Relaxed structures: ZrGeO4

Films of ZrGeO4 with (001) faces were cut to different thicknesses. Each has the bulk's composition, and bare surfaces. The in-plane lattice was held at the bulk's, and all atoms relaxed.

The (001) surface of ZrGeO4 (I41/a), 5.3 Å film, relaxed in PBEsol (VASP):
12
Lattice="4.8686 0 0 0 4.8686 0 0 0 17.3798" pbc="T T F"
O 1.393 1.171 6.505
O 3.476 3.697 6.505
Ge 2.434 2.434 7.216
Zr 0 0 7.468
O 3.711 1.56 8.132
O 1.157 3.309 8.132
O 1.157 0.874 9.248
O 3.711 3.994 9.248
Zr 0 2.434 9.911
Ge 2.434 0 10.163
O 3.476 1.263 10.874
O 1.393 3.606 10.874

The (001) surface of ZrGeO4 (I41/a), 7.9 Å film, relaxed in PBEsol (VASP):
18
Lattice="4.8686 0 0 0 4.8686 0 0 0 20.0136" pbc="T T F"
O 1.386 1.191 6.483
O 3.483 3.677 6.483
Ge 2.434 2.434 7.215
Zr 0 0 7.438
O 3.683 1.541 8.158
O 1.186 3.327 8.158
O 1.1 0.852 9.19
O 3.769 4.017 9.19
Ge 2.434 0 10.007
Zr 0 2.434 10.007
O 3.286 1.334 10.824
O 1.582 3.534 10.824
O 0.893 1.248 11.856
O 3.976 3.62 11.856
Zr 2.434 2.434 12.576
Ge 0 0 12.799
O 3.626 1.049 13.531
O 1.243 3.82 13.531

The (001) surface of ZrGeO4 (I41/a), 10.5 Å film, relaxed in PBEsol (VASP):
24
Lattice="4.8686 0 0 0 4.8686 0 0 0 22.6475" pbc="T T F"
O 1.384 1.195 6.479
O 3.484 3.674 6.479
Ge 2.434 2.434 7.216
Zr 0 0 7.434
O 3.681 1.541 8.163
O 1.188 3.328 8.163
O 1.105 0.85 9.175
O 3.763 4.019 9.175
Ge 2.434 0 9.998
Zr 0 2.434 9.999
O 3.283 1.312 10.854
O 1.585 3.557 10.854
O 0.849 1.312 11.794
O 4.02 3.557 11.794
Ge 0 0 12.65
Zr 2.434 2.434 12.649
O 3.54 0.85 13.472
O 1.329 4.019 13.472
O 1.247 1.541 14.485
O 3.622 3.328 14.485
Zr 2.434 0 15.213
Ge 0 2.434 15.432
O 3.819 1.195 16.169
O 1.05 3.674 16.169
